Relaxed structures from a DFT study of interstitial Au in Si3N4 (P31c)

They can include metastable forms and reference structures, such as a clean host or a free molecule. Learned potentials proposed many of the starting structures, and made any amorphous part.

A periodic cell (AuN96Si72, charge -2, atomic moments summing to 0.5 μB), relaxed in r2SCAN:
169
Lattice="0 13.4278 0 11.6288 6.7139 0 -3.8763 6.7139 -11.2395" pbc="T T T"
Si -2.298 10.53 -11.211
Si -1.37 16.863 -11.234
Si 6.368 16.857 -11.211
Si 1.535 17.235 -11.219
Si -0.221 19.582 -11.228
Si 7.521 19.605 -11.207
N -2.685 8.837 -11.039
N 1.261 11.332 -11.014
N -2.451 13.404 -11.03
N 5.295 13.4 -11.022
N 1.194 15.55 -11.015
N -2.651 18.013 -11.013
N 5.1 18.045 -11.019
N 1.411 20.125 -11.014
N 5.083 22.278 -11.019
N 2.714 9.337 -9.71
N -1.66 11.107 -9.685
N 2.85 13.125 -9.709
N -1.173 16.036 -9.71
N 6.563 16.012 -9.688
N 2.167 17.827 -9.702
N -1.037 19.83 -9.702
N 6.694 19.886 -9.695
N 6.057 24.541 -9.706
Si 1.319 12.309 -9.593
Si -1.634 12.841 -9.596
Si 6.117 12.85 -9.602
N -0.006 13.421 -9.589
N 7.748 13.425 -9.591
Si 0.3 15.119 -9.598
Si 8.055 15.126 -9.604
Si -2.569 19.016 -9.598
Si 5.186 19.027 -9.59
Si 2.237 19.561 -9.598
N 3.864 20.143 -9.579
Si 4.185 21.843 -9.598
N 0 8.948 -8.737
N 3.87 15.664 -8.744
N 7.744 22.388 -8.743
Si -0.229 7.261 -8.431
Si 1.572 9.607 -8.432
Si -1.349 9.983 -8.416
Si 3.655 13.976 -8.432
Si -2.31 16.32 -8.434
Si 5.438 16.314 -8.416
Si 2.517 16.697 -8.439
Si 7.526 20.704 -8.42
Si 6.394 23.42 -8.426
N -2.634 8.825 -8.218
N 1.208 11.293 -8.208
N 5.297 13.447 -8.212
N -2.461 13.451 -8.218
N 1.242 15.535 -8.223
N -2.674 18.005 -8.217
N 5.086 18.007 -8.209
N 1.415 20.164 -8.216
N 5.114 22.26 -8.21
N -1.038 7.014 -6.911
N 2.198 9.027 -6.907
N -1.157 10.799 -6.886
N 6.59 10.815 -6.899
N 2.848 13.723 -6.906
N -1.687 15.742 -6.929
N 6.048 15.737 -6.886
N 2.716 17.525 -6.928
N 6.72 20.454 -6.892
Si 2.238 7.295 -6.795
Si 0.314 11.724 -6.778
Si 8.072 11.72 -6.783
N 0.003 13.428 -6.789
N 7.749 13.423 -6.79
Si -1.632 14.012 -6.782
Si 6.118 14.001 -6.783
Si 9.062 14.548 -6.785
Si 1.323 14.552 -6.794
Si 4.185 18.44 -6.779
N 3.87 20.145 -6.783
Si 5.188 21.271 -6.782
N 3.878 11.19 -5.956
N 0.004 17.896 -5.916
N 7.742 17.894 -5.943
Si -0.24 6.167 -5.616
Si 2.54 10.148 -5.625
Si 5.451 10.555 -5.613
Si 3.651 12.873 -5.618
Si -1.347 16.823 -5.595
Si 6.395 16.866 -5.61
Si 1.602 17.259 -5.617
Si 9.312 17.253 -5.617
Si 7.523 19.58 -5.62
N 1.406 6.719 -5.414
N 5.091 8.868 -5.409
N 1.253 11.287 -5.406
N 9.004 11.299 -5.407
N 5.288 13.406 -5.407
N 1.242 15.561 -5.416
N 8.929 15.571 -5.413
N 5.149 18.056 -5.412
N 9.174 20.061 -5.433
N -1.272 15.698 -4.266
N -1.118 6.563 -4.158
N 2.445 17.882 -4.231
N 2.735 9.347 -4.084
N 6.038 11.13 -4.08
N 2.854 13.097 -4.089
N 6.567 16.056 -4.076
N 9.92 17.807 -4.082
N 6.742 19.853 -4.085
Si 2.298 6.16 -4.026
N 3.914 6.762 -3.981
Si 4.227 8.451 -3.963
Si 1.333 12.265 -3.97
Si 9.063 12.294 -3.967
Si 6.104 12.865 -3.963
N 0.008 13.337 -4
N 7.727 13.442 -3.995
Si 0.305 15.039 -4.031
Si 8.042 15.127 -3.98
Si 5.204 19.039 -3.974
Si 9.995 19.55 -3.986
N -0.002 8.94 -3.104
N 7.824 8.989 -3.105
N 3.8 15.727 -3.089
Si 9.476 9.744 -2.852
Au -0.025 4.307 -2.797
Si -0.219 7.232 -2.825
Si 7.566 7.314 -2.821
Si 1.574 9.578 -2.807
Si 6.487 10.026 -2.797
Si 3.59 14.041 -2.809
Si 5.385 16.335 -2.813
Si 10.269 16.682 -2.812
Si 2.33 16.786 -2.802
N 1.327 15.289 -2.67
N 1.477 6.803 -2.641
N 5.174 8.853 -2.593
N 1.218 11.265 -2.578
N 8.653 11.343 -2.61
N 5.26 13.499 -2.6
N 8.98 15.538 -2.591
N 5.102 18.035 -2.585
N 9.179 20.133 -2.59
N 6.742 7.037 -1.282
N 2.193 9.025 -1.268
N 10.597 13.727 -1.272
N 6.029 15.767 -1.274
N 10.464 17.499 -1.276
N 2.745 4.086 -1.218
Si 4.195 5.013 -1.165
N 3.892 6.721 -1.165
Si 2.263 7.292 -1.177
Si 9.987 7.302 -1.178
Si 5.211 7.847 -1.18
N 9.912 9.026 -1.247
N 6.533 10.813 -1.228
Si 0.301 11.706 -1.169
N 2.851 13.701 -1.249
Si 6.083 14.04 -1.171
Si 1.313 14.491 -1.168
Si 9.055 14.547 -1.17
Si 7.974 11.757 -1.127
N -0.022 13.395 -1.145
N 7.708 13.468 -1.123
N 3.853 11.181 -0.283
N 7.753 17.905 -0.31
N -0.015 4.478 -0.091
Si 7.53 6.168 -0.009
Si 6.397 16.878 -0.004
Si 9.321 17.249 -0.001

A periodic cell (AuN96Si72, atomic moments summing to 0.7 μB), relaxed in r2SCAN:
169
Lattice="0 13.4278 0 11.6288 6.7139 0 -3.8763 6.7139 -11.2395" pbc="T T T"
Si -2.276 10.523 -11.205
Si 3.653 12.875 -11.237
Si 6.373 16.849 -11.204
Si -1.353 16.874 -11.237
Si 1.566 17.247 -11.237
Si -0.217 19.588 -11.237
Si 7.527 19.623 -11.205
Si 2.526 23.582 -11.237
Si 5.446 23.966 -11.237
N -2.675 8.842 -11.029
N 1.25 11.316 -11.018
N -2.446 13.403 -11.03
N 5.297 13.399 -11.018
N 1.208 15.561 -11.02
N -2.634 18.027 -11.02
N 5.118 18.035 -11.029
N 1.423 20.121 -11.02
N 5.078 22.28 -11.018
N 2.716 9.334 -9.704
N -1.662 11.113 -9.691
N 2.849 13.12 -9.704
N -1.162 16.047 -9.71
N 6.578 16.022 -9.69
N 2.187 17.826 -9.71
N -1.028 19.836 -9.711
N 6.709 19.86 -9.691
N 6.061 24.54 -9.704
Si 1.318 12.305 -9.594
Si -1.625 12.849 -9.595
Si 6.12 12.846 -9.594
N 0.001 13.428 -9.593
N 7.751 13.424 -9.593
Si 0.31 15.129 -9.599
Si 8.063 15.122 -9.595
Si -2.559 19.02 -9.599
Si 5.187 19.023 -9.595
Si 2.245 19.56 -9.6
N 3.872 20.142 -9.593
Si 4.187 21.844 -9.594
N 0.003 8.951 -8.74
N 3.872 15.662 -8.74
N 7.75 22.383 -8.741
Si -0.221 7.263 -8.436
Si 1.573 9.606 -8.428
Si -1.344 9.984 -8.417
Si 3.655 13.974 -8.428
Si -2.305 16.319 -8.436
Si 5.44 16.311 -8.417
Si 2.523 16.7 -8.436
Si 7.528 20.7 -8.417
Si 6.397 23.415 -8.428
N -2.63 8.828 -8.216
N 1.208 11.292 -8.209
N 5.298 13.448 -8.209
N -2.457 13.45 -8.216
N 1.243 15.543 -8.217
N -2.667 18.006 -8.216
N 5.083 18.003 -8.216
N 1.42 20.161 -8.217
N 5.12 22.255 -8.209
N -1.031 7.017 -6.911
N 2.188 9.025 -6.898
N -1.157 10.805 -6.89
N 6.592 10.81 -6.898
N 2.845 13.732 -6.898
N -1.688 15.741 -6.911
N 6.058 15.739 -6.89
N 2.715 17.524 -6.911
N 6.724 20.452 -6.89
Si 2.243 7.292 -6.795
Si 0.315 11.726 -6.783
Si 8.066 11.725 -6.795
N 0 13.428 -6.786
N 7.751 13.426 -6.786
Si -1.631 14.006 -6.789
Si 6.12 14.004 -6.783
Si 9.067 14.549 -6.789
Si 1.316 14.551 -6.795
Si 4.189 18.44 -6.789
N 3.873 20.141 -6.786
Si 5.19 21.265 -6.783
N 3.875 11.189 -5.943
N -0.001 17.903 -5.911
N 7.751 17.903 -5.94
Si -0.232 6.173 -5.626
Si 2.528 10.152 -5.622
Si 5.446 10.542 -5.622
Si 3.65 12.874 -5.622
Si -1.356 16.854 -5.626
Si 6.402 16.87 -5.619
Si 1.585 17.254 -5.626
Si 9.32 17.251 -5.619
Si 7.531 19.588 -5.619
N 1.418 6.69 -5.41
N 5.086 8.855 -5.404
N 1.248 11.307 -5.404
N 9 11.311 -5.41
N 5.29 13.405 -5.404
N 1.207 15.566 -5.41
N 8.948 15.567 -5.409
N 5.13 18.035 -5.409
N 9.176 20.108 -5.41
N -1.095 6.505 -4.137
N 2.721 9.338 -4.087
N 6.055 11.115 -4.087
N 2.849 13.114 -4.087
N -1.212 15.941 -4.137
N 6.591 16.058 -4.084
N 2.305 17.835 -4.137
N 9.929 17.821 -4.085
N 6.734 19.831 -4.085
Si 2.278 6.151 -4.002
N 3.898 6.728 -3.983
Si 4.198 8.427 -3.976
Si 1.321 12.29 -3.976
Si 9.037 12.325 -4.001
Si 6.105 12.85 -3.976
N 0 13.399 -3.984
N 7.727 13.44 -3.984
Si 0.311 15.091 -4.001
Si 8.059 15.135 -3.98
Si 5.2 19.021 -3.98
Si 9.995 19.554 -3.98
N 7.751 8.948 -3.114
N -0.004 8.953 -3.114
N 3.878 15.667 -3.114
Si -0.223 7.258 -2.816
Si 7.534 7.263 -2.808
Si 1.571 9.596 -2.809
Si 9.328 9.606 -2.815
Si 6.407 9.991 -2.809
Si 3.647 13.981 -2.809
Si 5.446 16.322 -2.808
Si 2.519 16.703 -2.815
Si 10.273 16.697 -2.808
Au 0 4.474 -2.577
N 1.469 6.812 -2.629
N 5.125 8.833 -2.588
N 1.21 11.285 -2.588
N 8.869 11.294 -2.628
N 5.291 13.45 -2.588
N 1.287 15.461 -2.628
N 8.991 15.542 -2.592
N 5.087 18.011 -2.591
N 9.176 20.158 -2.592
N 2.731 4.077 -1.259
N 6.728 7.018 -1.275
N 2.192 9.037 -1.271
N 9.916 9.023 -1.259
N 6.58 10.807 -1.271
N 2.853 13.723 -1.271
N 10.607 13.754 -1.259
N 6.061 15.745 -1.275
N 10.465 17.519 -1.275
Si 4.198 5.012 -1.165
N 3.883 6.713 -1.163
Si 2.263 7.31 -1.169
Si 9.993 7.284 -1.165
Si 5.199 7.837 -1.168
Si 0.31 11.718 -1.168
Si 8.041 11.732 -1.169
N -0.005 13.42 -1.163
N 7.747 13.434 -1.163
Si 6.116 14.012 -1.168
Si 1.322 14.525 -1.168
Si 9.063 14.557 -1.165
N 3.875 11.189 -0.305
N 7.751 17.903 -0.31
N -0.001 4.475 -0.167

A periodic cell (AuN96Si72, charge -5), relaxed in r2SCAN:
169
Lattice="0 13.4278 0 11.6288 6.7139 0 -3.8763 6.7139 -11.2395" pbc="T T T"
Si -2.297 10.514 -11.205
Si 6.435 16.819 -11.187
Si -1.424 16.86 -11.233
Si 1.514 17.345 -11.221
Si 7.539 19.569 -11.223
Si 2.501 23.548 -11.217
N 5.202 13.402 -11.061
N 1.49 20.004 -11.06
N -2.659 8.848 -11.002
N 1.234 11.299 -11.002
N -2.458 13.41 -11.028
N 1.218 15.599 -11.02
N -2.844 17.767 -11.027
N 5.151 18.017 -11.029
N 5.057 22.279 -11.041
Si -0.434 19.653 -10.858
N 7.565 13.407 -9.788
N -1.255 15.848 -9.795
N 2.721 9.345 -9.674
N -1.657 11.165 -9.724
N 2.827 13.123 -9.706
N 6.61 16.014 -9.688
N 2.294 17.846 -9.718
Si -2.527 19.163 -9.672
N 6.751 19.805 -9.687
N 5.932 24.533 -9.715
Si 1.31 12.288 -9.573
Si 6.036 12.841 -9.634
Si -1.622 12.877 -9.602
N 0.018 13.424 -9.587
Si 0.299 15.129 -9.622
Si 5.207 19.009 -9.598
Si 2.273 19.611 -9.603
N 3.935 20.157 -9.599
Si 4.214 21.861 -9.572
Si 8.26 14.986 -9.468
N -2.088 7.184 -8.717
N -0.054 9.033 -8.711
N 3.871 15.671 -8.725
N 7.774 22.346 -8.727
Si -0.312 7.241 -8.585
Si -2.282 16.418 -8.468
Si 1.525 9.576 -8.401
Si -1.407 10.067 -8.386
Si 3.635 13.989 -8.423
Si 5.475 16.309 -8.447
Si 2.532 16.723 -8.434
Au -0.323 18.135 -8.437
Si 7.546 20.69 -8.42
Si 6.511 23.489 -8.438
N 8.529 24.681 -8.347
N 1.24 11.308 -8.174
N -2.446 13.432 -8.197
N 5.249 13.435 -8.204
N 1.252 15.541 -8.227
N 5.084 18.004 -8.205
N 1.554 20.335 -8.241
N 5.175 22.278 -8.211
N 8.766 15.979 -8.043
Si 9.172 14.519 -7.029
N 2.192 9.064 -6.855
N -1.149 10.904 -6.866
N 2.832 13.751 -6.878
N 6 15.745 -6.876
N -1.706 15.768 -6.89
N 2.722 17.527 -6.875
N 6.739 20.45 -6.881
Si 2.273 7.327 -6.78
N 6.533 10.815 -6.843
Si 0.324 11.763 -6.772
Si 7.99 11.767 -6.813
N 0 13.466 -6.776
N 7.724 13.463 -6.774
Si -1.639 14.035 -6.789
Si 6.117 14.014 -6.801
Si 1.309 14.58 -6.783
Si 4.202 18.454 -6.781
Si 5.218 21.287 -6.796
N -0.822 7.236 -6.713
N 3.917 20.158 -6.747
N 3.855 11.211 -5.888
N 7.739 17.912 -5.897
N 0.024 17.938 -5.761
Si 9.309 17.206 -5.658
Si -0.174 6.25 -5.556
Si 2.506 10.181 -5.599
Si 5.416 10.541 -5.593
Si 3.644 12.901 -5.593
Si -1.356 16.896 -5.617
Si 6.404 16.854 -5.615
Si 1.595 17.27 -5.572
Si 7.537 19.59 -5.61
N 1.508 6.672 -5.368
N 5.075 8.852 -5.387
N 1.244 11.348 -5.379
N 8.995 11.343 -5.44
N 5.287 13.414 -5.401
N 8.957 15.538 -5.439
N 1.208 15.581 -5.385
N 5.124 18.026 -5.385
N 9.17 20.142 -5.395
N -1.18 2.614 -4.083
N 2.708 9.338 -4.08
N 6.048 11.117 -4.07
N 2.843 13.137 -4.056
N 6.595 16.035 -4.079
N 9.922 17.82 -4.107
N 6.725 19.843 -4.078
N -1.013 6.393 -4.017
Si 4.182 8.419 -3.969
Si 9.076 12.308 -3.993
Si 6.123 12.858 -3.985
N -0.013 13.437 -3.981
N 7.754 13.414 -3.983
Si 0.306 15.139 -3.955
Si 8.09 15.113 -4.037
N 2.243 17.813 -4.045
Si 5.206 19.01 -3.96
Si 9.989 19.552 -3.982
Si 2.279 6.118 -3.945
N 3.9 6.713 -3.928
Si 1.309 12.323 -3.948
N -0.007 8.946 -3.095
N 7.741 8.955 -3.104
N 3.884 15.653 -3.116
Si -0.219 7.259 -2.77
Si 7.527 7.268 -2.801
Si 1.566 9.606 -2.799
Si 9.324 9.596 -2.792
Si 6.393 10.002 -2.789
Si 5.456 16.29 -2.795
Si 2.532 16.668 -2.774
Si 10.247 16.697 -2.828
Si 3.659 13.961 -2.739
N 1.428 6.72 -2.576
N 5.113 8.842 -2.59
N 1.174 11.283 -2.597
N 8.948 11.281 -2.604
N 5.314 13.454 -2.61
N 1.236 15.532 -2.568
N 8.991 15.517 -2.612
N 5.099 17.993 -2.574
N 9.167 20.169 -2.598
N 2.723 4.086 -1.261
N 6.682 7.016 -1.294
N 2.235 9.009 -1.319
N 9.946 9.014 -1.269
N 6.582 10.814 -1.268
N 6.051 15.71 -1.258
N 10.369 17.552 -1.326
Si 4.19 5.003 -1.151
Si 2.251 7.298 -1.16
Si 5.173 7.866 -1.154
Si 8.07 11.715 -1.16
N -0.004 13.394 -1.208
N 7.772 13.412 -1.192
N 10.607 13.737 -1.242
N 2.88 13.759 -1.235
Si 6.113 13.953 -1.151
Si 9.061 14.544 -1.176
N 3.88 6.709 -1.145
Si 10.002 7.271 -1.149
Si 0.271 11.669 -1.141
Si 1.343 14.503 -1.112
N 0.011 4.461 -0.308
N 7.692 17.891 -0.345
N 3.799 11.213 -0.243
Si 7.471 6.147 -0.019
Si 9.273 17.253 -0.017

A periodic cell (AuN96Si72, charge -4, atomic moments summing to 0.5 μB), relaxed in r2SCAN:
169
Lattice="0 13.4278 0 11.6288 6.7139 0 -3.8763 6.7139 -11.2395" pbc="T T T"
Si -2.292 10.511 -11.214
Si 6.438 16.815 -11.195
Si 7.535 19.563 -11.226
Si 2.504 23.549 -11.227
N 5.219 13.391 -11.061
N 1.439 20.039 -11.052
N -2.644 8.839 -11.014
N 1.237 11.299 -11.012
N -2.461 13.407 -11.026
N 1.217 15.58 -11.024
N -2.753 17.874 -11.013
N 5.152 18.01 -11.034
Si -0.387 19.62 -11.014
N 5.055 22.269 -11.038
N 7.595 13.389 -9.773
N -1.236 15.888 -9.776
N 2.714 9.339 -9.686
N -1.653 11.153 -9.726
N 2.831 13.115 -9.714
N 6.623 16.002 -9.697
N 2.307 17.836 -9.745
N 6.739 19.799 -9.692
N 5.951 24.521 -9.713
Si 1.312 12.284 -9.581
Si 6.052 12.833 -9.635
Si -1.623 12.865 -9.605
N 0.014 13.42 -9.592
Si 0.306 15.12 -9.62
Si 5.196 19 -9.605
Si -2.506 19.149 -9.627
Si 2.253 19.597 -9.605
N 3.911 20.143 -9.609
Si 4.195 21.846 -9.583
Si 8.271 14.983 -9.482
N -2.05 7.17 -8.737
N -0.05 9.004 -8.71
N 3.88 15.664 -8.739
N 7.746 22.34 -8.741
Si -0.305 7.23 -8.466
Si 5.485 16.301 -8.456
Si -2.319 16.37 -8.469
Au -0.26 18.179 -8.507
Si 1.529 9.57 -8.407
Si -1.401 10.055 -8.389
Si 3.644 13.982 -8.436
Si 2.543 16.716 -8.447
Si 7.537 20.675 -8.426
Si 6.453 23.45 -8.437
N 8.627 24.677 -8.321
N 1.234 11.299 -8.185
N -2.447 13.437 -8.205
N 5.26 13.428 -8.212
N 1.257 15.542 -8.235
N 5.085 17.995 -8.212
N 1.543 20.344 -8.244
N 5.146 22.26 -8.211
N 8.775 15.957 -8.05
Si 9.157 14.519 -7.014
N 2.193 9.058 -6.859
N 6.543 10.8 -6.863
N -1.147 10.89 -6.869
N 2.838 13.745 -6.895
N 6.011 15.738 -6.884
N -1.701 15.767 -6.905
N 2.719 17.524 -6.889
N 6.736 20.444 -6.886
Si 2.274 7.325 -6.776
Si 8.003 11.75 -6.816
Si 0.326 11.754 -6.778
N 7.731 13.447 -6.785
N 0.004 13.46 -6.783
Si -1.634 14.029 -6.793
Si 6.122 14.007 -6.807
Si 1.316 14.575 -6.792
Si 4.203 18.442 -6.787
N 3.909 20.145 -6.757
Si 5.21 21.272 -6.793
N -0.835 7.238 -6.686
N 3.86 11.201 -5.904
N 7.744 17.908 -5.904
N 0.018 17.934 -5.777
Si 9.312 17.202 -5.654
Si 2.51 10.174 -5.601
Si 5.422 10.534 -5.605
Si 3.649 12.891 -5.615
Si 6.409 16.849 -5.621
Si -1.357 16.891 -5.619
Si 1.591 17.266 -5.586
Si 7.54 19.585 -5.615
Si -0.174 6.238 -5.542
N 1.504 6.669 -5.37
N 5.076 8.846 -5.393
N 1.245 11.338 -5.385
N 8.993 11.334 -5.436
N 5.291 13.406 -5.41
N 8.95 15.534 -5.44
N 1.208 15.577 -5.398
N 5.126 18.02 -5.393
N 9.174 20.137 -5.401
N -1.18 2.606 -4.092
N 2.713 9.335 -4.079
N 6.053 11.11 -4.082
N 2.843 13.132 -4.086
N 6.596 16.032 -4.083
N 2.24 17.814 -4.06
N 9.925 17.815 -4.102
N 6.728 19.837 -4.085
N -1.015 6.386 -4.013
Si 4.185 8.414 -3.972
Si 1.313 12.317 -3.958
Si 9.074 12.303 -3.992
Si 6.126 12.85 -3.994
N -0.009 13.432 -3.986
N 7.755 13.412 -3.983
Si 0.306 15.135 -3.969
Si 8.089 15.112 -4.033
Si 5.207 19.006 -3.969
Si 9.993 19.548 -3.986
Si 2.281 6.117 -3.947
N 3.901 6.709 -3.937
N -0.005 8.941 -3.102
N 7.746 8.947 -3.114
N 3.884 15.656 -3.131
Si -0.22 7.256 -2.769
Si 7.531 7.26 -2.808
Si 1.565 9.603 -2.803
Si 9.325 9.592 -2.799
Si 6.399 9.993 -2.803
Si 3.66 13.964 -2.788
Si 5.456 16.294 -2.804
Si 2.533 16.673 -2.789
Si 10.255 16.692 -2.823
N 1.428 6.719 -2.578
N 5.117 8.836 -2.593
N 1.183 11.283 -2.597
N 8.95 11.277 -2.607
N 5.309 13.447 -2.617
N 1.236 15.538 -2.584
N 8.991 15.516 -2.607
N 5.098 17.992 -2.581
N 9.171 20.161 -2.6
N 2.724 4.083 -1.27
N 6.691 7.009 -1.297
N 2.208 9.011 -1.304
N 9.947 9.012 -1.276
N 6.591 10.803 -1.28
N 2.864 13.738 -1.293
N 6.048 15.71 -1.267
N 10.41 17.529 -1.304
Si 4.191 5.002 -1.159
N 3.877 6.707 -1.152
Si 2.247 7.293 -1.159
Si 10.001 7.273 -1.156
Si 5.179 7.851 -1.164
Si 8.074 11.707 -1.165
N -0.002 13.404 -1.209
N 7.756 13.406 -1.182
N 10.602 13.731 -1.244
Si 6.102 13.958 -1.161
Si 9.055 14.536 -1.175
Si 0.291 11.69 -1.144
Si 1.338 14.517 -1.141
N 0.015 4.456 -0.312
N 3.834 11.186 -0.315
N 7.705 17.884 -0.348
Si 7.483 6.14 -0.023
Si 2.483 10.149 -0.001
Si 5.415 10.591 -0.002
Si 9.282 17.243 -0.015

A periodic cell (AuN96Si72, charge -3), relaxed in r2SCAN:
169
Lattice="0 13.4278 0 11.6288 6.7139 0 -3.8763 6.7139 -11.2395" pbc="T T T"
Si 6.391 16.869 -11.226
Si 1.574 17.193 -11.216
Si -0.231 19.59 -11.23
Si 5.451 23.983 -11.231
N -2.463 13.343 -11.065
N -2.614 18.056 -11.055
N -2.69 8.844 -11.037
N 1.245 11.303 -11.022
N 5.289 13.392 -11.035
N 1.208 15.575 -11.003
N 5.128 18.041 -11.021
N 1.41 20.147 -11.015
N 5.093 22.293 -11.016
N -1.414 15.869 -9.88
N 2.372 17.851 -9.791
N 2.724 9.337 -9.711
N -1.722 11.056 -9.721
N 2.855 13.085 -9.706
N 6.604 16.076 -9.689
N 6.716 19.843 -9.723
N -1.091 19.919 -9.737
N 6.046 24.551 -9.691
Si 1.295 12.318 -9.594
Si -1.668 12.79 -9.614
Si 6.083 12.866 -9.581
N -0.057 13.342 -9.592
N 7.715 13.446 -9.61
Si 8.058 15.133 -9.6
Si -2.6 19.034 -9.625
Si 5.193 19.028 -9.591
Si 2.279 19.562 -9.624
N 3.894 20.17 -9.593
Si 4.204 21.863 -9.587
Si -0.102 15.041 -9.018
N 0.008 8.937 -8.735
N 3.891 15.718 -8.736
N 7.745 22.373 -8.714
Si 2.427 16.684 -8.454
Si -0.222 7.246 -8.429
Si 1.579 9.597 -8.431
Si -1.349 9.966 -8.434
Si 3.551 14.054 -8.428
Si -2.257 16.335 -8.397
Si 5.444 16.339 -8.418
Si 7.542 20.687 -8.429
Si 6.426 23.414 -8.415
N 1.518 15.196 -8.264
Au 0.025 17.643 -8.278
N -2.627 8.809 -8.213
N 1.227 11.273 -8.207
N -2.513 13.333 -8.226
N 5.259 13.492 -8.218
N -2.791 18.035 -8.25
N 5.11 18.032 -8.194
N 1.451 20.194 -8.239
N 5.115 22.273 -8.195
Si -1.448 14.191 -7.071
N -1.023 7.014 -6.877
N 2.198 9.019 -6.897
N -1.142 10.774 -6.902
N 6.581 10.815 -6.875
N 6.065 15.757 -6.885
N 2.716 17.501 -6.876
N 6.716 20.438 -6.904
Si 2.252 7.286 -6.791
Si 0.327 11.697 -6.776
Si 8.042 11.744 -6.779
N 7.734 13.449 -6.778
N 2.934 13.69 -6.82
Si 6.099 14.021 -6.799
Si 9.064 14.55 -6.779
Si 4.183 18.427 -6.784
N 3.876 20.135 -6.779
Si 5.203 21.254 -6.787
N 0.081 13.368 -6.682
Si 1.405 14.462 -6.718
N -2.025 15.826 -6.697
N 3.897 11.158 -5.898
N 7.761 17.917 -5.938
Si 7.616 19.634 -5.654
N -0.037 4.478 -5.641
Si -0.236 6.179 -5.56
Si 2.539 10.134 -5.614
Si 5.466 10.513 -5.599
Si 3.707 12.838 -5.582
Si 6.413 16.892 -5.622
Si 1.565 17.245 -5.594
Si 9.331 17.277 -5.628
Si -1.446 16.879 -5.518
N 9.253 20.125 -5.494
N 1.424 6.686 -5.402
N 5.098 8.83 -5.392
N 1.258 11.27 -5.384
N 8.976 11.404 -5.367
N 5.33 13.397 -5.384
N 1.198 15.558 -5.396
N 8.959 15.579 -5.401
N 5.122 18.026 -5.396
N -1.059 6.49 -4.055
N 2.723 9.307 -4.096
N 6.073 11.111 -4.074
N 2.869 13.096 -4.069
N 6.599 16.069 -4.084
N 2.237 17.824 -4.078
N 9.95 17.843 -4.094
Si 10 19.602 -4.051
N 6.753 19.841 -4.111
N -1.181 2.602 -4.016
Si 2.259 6.13 -3.974
N 3.888 6.706 -3.977
Si 4.205 8.402 -3.964
Si 1.32 12.299 -3.985
Si 6.137 12.845 -3.962
N 0.019 13.43 -3.952
Si 0.299 15.13 -3.97
Si 8.069 15.155 -3.973
Si 5.221 19.027 -3.985
Si 9.064 12.352 -3.939
N 7.747 13.46 -3.938
N -0.004 8.972 -3.126
N 7.745 8.959 -3.095
N 3.888 15.659 -3.12
Si -0.213 7.294 -2.792
Si 7.528 7.261 -2.809
Si 1.577 9.605 -2.83
Si 9.308 9.606 -2.767
Si 6.389 9.985 -2.786
Si 3.661 13.972 -2.802
Si 5.454 16.329 -2.809
Si 2.541 16.699 -2.807
Si 10.277 16.727 -2.813
N 1.423 6.741 -2.601
N 5.127 8.817 -2.592
N 1.211 11.291 -2.602
N 8.966 11.308 -2.572
N 5.303 13.449 -2.584
N 1.256 15.544 -2.595
N 8.996 15.567 -2.583
N 5.093 18.012 -2.593
N 9.182 20.17 -2.619
N 2.725 4.086 -1.277
N 6.717 7.003 -1.285
N 2.194 9.027 -1.329
N 6.578 10.841 -1.289
N 2.849 13.739 -1.279
N 10.599 13.752 -1.273
N 6.068 15.746 -1.28
N 10.471 17.533 -1.275
Si 4.195 5.027 -1.164
N 3.88 6.716 -1.172
Si 2.258 7.298 -1.161
Si 9.987 7.28 -1.179
N 9.916 9.02 -1.244
Si 0.32 11.734 -1.179
Si 8.049 11.732 -1.152
N -0.006 13.432 -1.176
Si 6.118 14.012 -1.159
Si 1.312 14.546 -1.175
Si 9.069 14.568 -1.16
Si 5.189 7.876 -1.094
N 7.753 13.443 -1.15
N -0.016 4.464 -0.339
N 3.88 11.198 -0.293
N 7.754 17.9 -0.328
Si 1.557 3.813 -0.019
Si 7.515 6.162 0.001
Si 2.535 10.127 -0.024
Si 11.396 12.867 -0.009
Si 6.404 16.875 0
